Relaxed structures: Pb3Sn2SSe4

The amount of P in Pb3Sn2SSe4 was varied, by putting it in place of one Se atom (site 1 of 4) in cells of 30 and 10 atoms. In each cell the atoms and the lattice relaxed.

Pb3Sn2SSe4 (R3m), relaxed in r2SCAN (VASP):
{"group": "R3m", "cell": {"a": 4.291, "c": 52.963}, "sites": [["Pb", "3a", 0, 0, 0.3986], ["Pb", "3a", 0, 0, 0.6024], ["Pb", "3a", 0, 0, 0.8011], ["S", "3a", 0, 0, 0.6969], ["Se", "3a", 0, 0, 0.0973], ["Se", "3a", 0, 0, 0.3011], ["Se", "3a", 0, 0, 0.4999], ["Se", "3a", 0, 0, 0.8983], ["Sn", "3a", 0, 0, 0.0029], ["Sn", "3a", 0, 0, 0.2015]]}

Pb3Sn2SSe4 (R3m), relaxed in LDA (CP2K):
{"group": "R3m", "cell": {"a": 4.183, "c": 51.298}, "sites": [["Pb", "3a", 0, 0, 0.2], ["Pb", "3a", 0, 0, 0.3984], ["Pb", "3a", 0, 0, 0.602], ["S", "3a", 0, 0, 0.3019], ["Se", "3a", 0, 0, 0.1007], ["Se", "3a", 0, 0, 0.4997], ["Se", "3a", 0, 0, 0.6982], ["Se", "3a", 0, 0, 0.902], ["Sn", "3a", 0, 0, 0.7993], ["Sn", "3a", 0, 0, 0.9977]]}

P substituting for Se (site 1 of 4) in Pb3Sn2SSe4 (R3m), 8.33% P, relaxed in r2SCAN (VASP):
30
Lattice="0 7.3669 -0.0395 -6.4465 -3.6834 0.0197 0 -2.549 17.4893" pbc="T T T"
Sn -4.288 -0.027 0.116
Sn 0 -0.012 0.144
Sn -2.159 3.657 0.096
S -4.362 -2.504 1.647
S -2.084 1.18 1.628
S 0 5.003 1.629
Pb 0 2.303 3.441
Pb -4.409 2.48 3.432
Pb -2.037 -1.203 3.452
Se -4.308 -0.021 5.174
P 0 -0.024 5.161
Se -2.139 3.662 5.154
Pb -4.391 -2.53 6.897
Pb -2.056 1.154 6.877
Pb 0 4.997 6.855
Se -2.134 -1.262 8.823
Se -4.312 2.421 8.803
Se 0 2.39 8.799
Sn -2.146 3.636 10.445
Sn 0 -0.06 10.452
Sn -4.3 -0.047 10.465
Se -4.298 -2.514 12.229
Se -2.148 1.169 12.21
Se 0 4.847 12.175
Pb -2.156 -1.306 14.037
Pb -4.291 2.378 14.017
Pb 0 2.373 14.015
Se -2.18 3.589 15.843
Se -4.266 -0.095 15.862
Se 0 -0.059 15.853

P substituting for Se (site 1 of 4) in Pb3Sn2SSe4 (R3m), 8.33% P, relaxed in PBEsol (VASP):
30
Lattice="0 7.2638 -0.0459 -6.3788 -3.6319 0.0229 0 -2.5297 17.2842" pbc="T T T"
Sn -4.251 -0.01 0.144
Sn 0 0 0.128
Sn -2.128 3.622 0.121
S -4.275 -2.44 1.645
S -2.103 1.192 1.622
S 0 4.861 1.603
Pb -2.028 -1.189 3.408
Pb 0 2.281 3.386
Pb -4.35 2.443 3.385
Se -4.258 -0.028 5.099
P 0 -0.029 5.101
Se -2.121 3.604 5.076
Pb -4.344 -2.503 6.817
Pb -2.035 1.128 6.794
Pb 0 4.919 6.771
Se -2.124 -1.265 8.703
Se -4.255 2.367 8.68
Se 0 2.362 8.68
Sn -4.249 -0.063 10.341
Sn 0 -0.069 10.328
Sn -2.13 3.569 10.318
Se 0 4.771 12.027
Se -4.256 -2.496 12.074
Se -2.123 1.136 12.051
Pb -2.135 -1.302 13.88
Pb -4.243 2.33 13.857
Pb 0 2.333 13.856
Se -4.248 -0.103 15.678
Se 0 -0.097 15.675
Se -2.131 3.529 15.655

P substituting for Se (site 1 of 4) in Pb3Sn2SSe4 (R3m), 8.33% P, relaxed in LDA (CP2K):
30
Lattice="0 7.1681 -0.0485 -6.3 -3.584 0.0243 0 -2.5042 17.0341" pbc="T T T"
Sn -4.195 -0.008 0.141
Sn 0 0.002 0.125
Sn -2.105 3.576 0.116
S -4.222 -2.408 1.644
S -2.078 1.176 1.619
S 0 4.793 1.602
Pb -4.297 2.41 3.346
Pb -2.003 -1.174 3.37
Pb 0 2.252 3.35
Se -4.206 -0.031 5.027
P 0 -0.031 5.029
Se -2.094 3.553 5.003
Pb -4.291 -2.474 6.71
Pb -2.009 1.11 6.685
Pb 0 4.851 6.657
Se -4.203 2.33 8.533
Se 0 2.325 8.532
Se -2.097 -1.254 8.557
Sn -4.195 -0.063 10.186
Sn 0 -0.068 10.172
Sn -2.105 3.521 10.162
Se -4.201 -2.468 11.91
Se -2.099 1.116 11.886
Se 0 4.698 11.86
Pb 0 2.296 13.65
Pb -2.107 -1.29 13.677
Pb -4.193 2.294 13.653
Se -4.194 -0.111 15.44
Se 0 -0.103 15.439
Se -2.106 3.473 15.416

P substituting for Se (site 1 of 4) in Pb3Sn2SSe4 (R3m), 25% P, relaxed in r2SCAN (VASP):
10
Lattice="-2.0944 3.6275 0 2.0944 3.6275 0 2.0944 -1.2092 -17.6108" pbc="T T T"
Sn 0 2.418 -17.425
S 2.094 3.628 -15.94
Pb 2.094 1.209 -13.995
P 0 2.418 -12.407
Pb 2.094 3.628 -10.847
Se 0 4.837 -8.726
Sn 0 2.418 -7.125
Se 2.094 3.628 -5.321
Pb 0 4.837 -3.464
Se 0 2.418 -1.61

P substituting for Se (site 1 of 4) in Pb3Sn2SSe4 (R3m), 25% P, relaxed in PBEsol (VASP):
10
Lattice="-2.0727 3.59 0 2.0727 3.59 0 2.0727 -1.1967 -17.3686" pbc="T T T"
Sn 0 2.393 -17.171
S 2.073 3.59 -15.7
Pb 2.073 1.197 -13.805
P 0 2.393 -12.239
Pb 2.073 3.59 -10.686
Se 0 4.787 -8.64
Sn 0 2.393 -7.033
Se 2.073 3.59 -5.26
Pb 0 4.787 -3.413
Se 0 2.393 -1.579

P substituting for Se (site 1 of 4) in Pb3Sn2SSe4 (R3m), 25% P, relaxed in LDA (CP2K):
10
Lattice="-2.0465 3.5446 0 2.0465 3.5446 0 2.0465 -1.1815 -17.1222" pbc="T T T"
Sn 0 2.363 -16.931
S 2.046 3.545 -15.46
Pb 2.046 1.182 -13.6
P 0 2.363 -12.063
Pb 2.046 3.545 -10.546
Se 0 4.726 -8.531
Sn 0 2.363 -6.939
Se 2.046 3.545 -5.169
Pb 0 4.726 -3.371
Se 0 2.363 -1.563
